Relaxed structures: ScPt2Zn

One point defect at a time was put into ScPt2Zn: Sc vacancy; Zn vacancy; Pt-on-Zn antisite. The perfect cell has 32 atoms. Its lattice was held, and the atoms relaxed.

ScPt2Zn (I4/mmm), relaxed in r2SCAN+rVV10:
{"group": "I4/mmm", "cell": {"a": 4.086, "c": 7.401}, "sites": [["Pt", "4d", 0, 0.5, 0.25], ["Sc", "2a", 0, 0, 0], ["Zn", "2b", 0, 0, 0.5]]}

A neutral Sc vacancy in ScPt2Zn (I4/mmm), 32-atom cell, relaxed in r2SCAN:
{"group": "I4/mmm", "cell": {"a": 8.206, "c": 14.853}, "sites": [["Pt", "16n", 0, 0.245, 0.1255], ["Pt", "16n", 0, 0.2493, 0.3763], ["Sc", "2b", 0, 0, 0.5], ["Sc", "4c", 0, 0.5, 0], ["Sc", "8f", 0.25, 0.25, 0.25], ["Zn", "4d", 0, 0.5, 0.25], ["Zn", "4e", 0, 0, 0.2494], ["Zn", "8h", 0.2357, 0.2357, 0]]}

A neutral Sc vacancy in ScPt2Zn (I4/mmm), 32-atom cell, relaxed in PBEsol:
{"group": "I4/mmm", "cell": {"a": 8.134, "c": 14.828}, "sites": [["Pt", "16n", 0, 0.2449, 0.1253], ["Pt", "16n", 0, 0.2495, 0.3763], ["Sc", "2b", 0, 0, 0.5], ["Sc", "4c", 0, 0.5, 0], ["Sc", "8f", 0.25, 0.25, 0.25], ["Zn", "4d", 0, 0.5, 0.25], ["Zn", "4e", 0, 0, 0.2498], ["Zn", "8h", 0.2369, 0.2369, 0]]}

A neutral Sc vacancy in ScPt2Zn (I4/mmm), 32-atom cell, relaxed in r2SCAN+rVV10:
{"group": "I4/mmm", "cell": {"a": 8.173, "c": 14.801}, "sites": [["Pt", "16n", 0, 0.2447, 0.1252], ["Pt", "16n", 0, 0.2494, 0.3763], ["Sc", "2b", 0, 0, 0.5], ["Sc", "4c", 0, 0.5, 0], ["Sc", "8f", 0.25, 0.25, 0.25], ["Zn", "4d", 0, 0.5, 0.25], ["Zn", "4e", 0, 0, 0.2496], ["Zn", "8h", 0.2363, 0.2363, 0]]}

A neutral Zn vacancy in ScPt2Zn (I4/mmm), 32-atom cell, relaxed in r2SCAN:
{"group": "I4/mmm", "cell": {"a": 8.206, "c": 14.853}, "sites": [["Pt", "16n", 0, 0.2481, 0.3705], ["Pt", "16n", 0, 0.2523, 0.1214], ["Sc", "4d", 0, 0.5, 0.25], ["Sc", "4e", 0, 0, 0.245], ["Sc", "8h", 0.2378, 0.2378, 0.5], ["Zn", "2a", 0, 0, 0], ["Zn", "4c", 0, 0.5, 0], ["Zn", "8f", 0.25, 0.25, 0.25]]}

A neutral Zn vacancy in ScPt2Zn (I4/mmm), 32-atom cell, relaxed in PBEsol:
{"group": "I4/mmm", "cell": {"a": 8.134, "c": 14.828}, "sites": [["Pt", "16n", 0, 0.2481, 0.3709], ["Pt", "16n", 0, 0.2521, 0.1215], ["Sc", "4d", 0, 0.5, 0.25], ["Sc", "4e", 0, 0, 0.2454], ["Sc", "8h", 0.238, 0.238, 0.5], ["Zn", "2a", 0, 0, 0], ["Zn", "4c", 0, 0.5, 0], ["Zn", "8f", 0.25, 0.25, 0.25]]}

A neutral Zn vacancy in ScPt2Zn (I4/mmm), 32-atom cell, relaxed in r2SCAN+rVV10:
{"group": "I4/mmm", "cell": {"a": 8.173, "c": 14.801}, "sites": [["Pt", "16n", 0, 0.248, 0.3707], ["Pt", "16n", 0, 0.2522, 0.1214], ["Sc", "4d", 0, 0.5, 0.25], ["Sc", "4e", 0, 0, 0.245], ["Sc", "8h", 0.2377, 0.2377, 0.5], ["Zn", "2a", 0, 0, 0], ["Zn", "4c", 0, 0.5, 0], ["Zn", "8f", 0.25, 0.25, 0.25]]}

A neutral Pt-on-Zn antisite in ScPt2Zn (I4/mmm), 32-atom cell, relaxed in r2SCAN:
{"group": "I4/mmm", "cell": {"a": 8.206, "c": 14.853}, "sites": [["Pt", "2b", 0, 0, 0.5], ["Pt", "16n", 0, 0.2506, 0.1221], ["Pt", "16n", 0, 0.2513, 0.3693], ["Sc", "4d", 0, 0.5, 0.25], ["Sc", "4e", 0, 0, 0.2454], ["Sc", "8h", 0.2411, 0.2411, 0.5], ["Zn", "2a", 0, 0, 0], ["Zn", "4c", 0, 0.5, 0], ["Zn", "8f", 0.25, 0.25, 0.25]]}

A neutral Pt-on-Zn antisite in ScPt2Zn (I4/mmm), 32-atom cell, relaxed in PBEsol:
{"group": "I4/mmm", "cell": {"a": 8.134, "c": 14.828}, "sites": [["Pt", "2b", 0, 0, 0.5], ["Pt", "16n", 0, 0.2506, 0.1226], ["Pt", "16n", 0, 0.251, 0.3699], ["Sc", "4d", 0, 0.5, 0.25], ["Sc", "4e", 0, 0, 0.2459], ["Sc", "8h", 0.2418, 0.2418, 0.5], ["Zn", "2a", 0, 0, 0], ["Zn", "4c", 0, 0.5, 0], ["Zn", "8f", 0.25, 0.25, 0.25]]}

A neutral Pt-on-Zn antisite in ScPt2Zn (I4/mmm), 32-atom cell, relaxed in r2SCAN+rVV10:
{"group": "I4/mmm", "cell": {"a": 8.173, "c": 14.801}, "sites": [["Pt", "2b", 0, 0, 0.5], ["Pt", "16n", 0, 0.2506, 0.1222], ["Pt", "16n", 0, 0.2513, 0.3694], ["Sc", "4d", 0, 0.5, 0.25], ["Sc", "4e", 0, 0, 0.2455], ["Sc", "8h", 0.2413, 0.2413, 0.5], ["Zn", "2a", 0, 0, 0], ["Zn", "4c", 0, 0.5, 0], ["Zn", "8f", 0.25, 0.25, 0.25]]}
